Relaxed structures: GaAl2N3

Biaxial strain was applied to GaAl2N3 in the (10-10) plane. Positive strain is tensile. Indices refer to the conventional cell of the ordered crystal (P-3m1). On the cubic axes of the simpler crystal in which Al and Ga aren't told apart, (10-10) is of the type {211}. The atoms and the rest of the lattice relaxed, so that the only stress is the imposed one.

GaAl2N3 (P-3m1), +1.2% biaxial strain in the (10-10) plane, relaxed in PBEsol (VASP):
{"group": "C2/m", "cell": {"a": 5.005, "b": 2.938, "c": 7.202, "beta": 90.46}, "sites": [["Al", "4i", 0.1671, 0.5, 0.8363], ["Ga", "2c", 0, 0, 0.5], ["N", "2a", 0, 0, 0], ["N", "4i", 0.167, 0.5, 0.3247]]}

GaAl2N3 (P-3m1), +1.2% biaxial strain in the (10-10) plane, relaxed in LDA (CP2K):
{"group": "C2/m", "cell": {"a": 4.966, "b": 2.915, "c": 7.147, "beta": 90.44}, "sites": [["Al", "4i", 0.1673, 0.5, 0.8367], ["Ga", "2c", 0, 0, 0.5], ["N", "2a", 0, 0, 0], ["N", "4i", 0.1666, 0.5, 0.3239]]}

GaAl2N3 (P-3m1), +2.4% biaxial strain in the (10-10) plane, relaxed in PBEsol (VASP):
{"group": "C2/m", "cell": {"a": 4.981, "b": 2.973, "c": 7.287, "beta": 91.02}, "sites": [["Al", "4i", 0.1674, 0.5, 0.8363], ["Ga", "2c", 0, 0, 0.5], ["N", "2a", 0, 0, 0], ["N", "4i", 0.1677, 0.5, 0.3246]]}

GaAl2N3 (P-3m1), +2.4% biaxial strain in the (10-10) plane, relaxed in LDA (CP2K):
{"group": "C2/m", "cell": {"a": 4.945, "b": 2.949, "c": 7.232, "beta": 90.95}, "sites": [["Al", "4i", 0.1678, 0.5, 0.8367], ["Ga", "2c", 0, 0, 0.5], ["N", "2a", 0, 0, 0], ["N", "4i", 0.1669, 0.5, 0.3239]]}

GaAl2N3 (P-3m1), +3.6% biaxial strain in the (10-10) plane, relaxed in PBEsol (VASP):
{"group": "C2/m", "cell": {"a": 4.96, "b": 3.008, "c": 7.373, "beta": 91.67}, "sites": [["Al", "4i", 0.1676, 0.5, 0.8363], ["Ga", "2c", 0, 0, 0.5], ["N", "2a", 0, 0, 0], ["N", "4i", 0.169, 0.5, 0.3244]]}

GaAl2N3 (P-3m1), +3.6% biaxial strain in the (10-10) plane, relaxed in LDA (CP2K):
{"group": "C2/m", "cell": {"a": 4.924, "b": 2.984, "c": 7.317, "beta": 91.54}, "sites": [["Al", "4i", 0.1682, 0.5, 0.8366], ["Ga", "2c", 0, 0, 0.5], ["N", "2a", 0, 0, 0], ["N", "4i", 0.1676, 0.5, 0.3238]]}

GaAl2N3 (P-3m1), +3.6% biaxial strain in the (10-10) plane, other dimensions held, relaxed in PBEsol (VASP):
{"group": "C2/m", "cell": {"a": 5.029, "b": 3.008, "c": 7.372, "beta": 90.0}, "sites": [["Al", "4i", 0.1681, 0.5, 0.1638], ["Ga", "2c", 0, 0, 0.5], ["N", "2a", 0, 0, 0], ["N", "4i", 0.1656, 0.5, 0.6754]]}

GaAl2N3 (P-3m1), +3.6% biaxial strain in the (10-10) plane, other dimensions held, relaxed in LDA (CP2K):
{"group": "C2/m", "cell": {"a": 4.989, "b": 2.984, "c": 7.317, "beta": 90.0}, "sites": [["Al", "4i", 0.1683, 0.5, 0.1635], ["Ga", "2c", 0, 0, 0.5], ["N", "2a", 0, 0, 0], ["N", "4i", 0.1652, 0.5, 0.676]]}
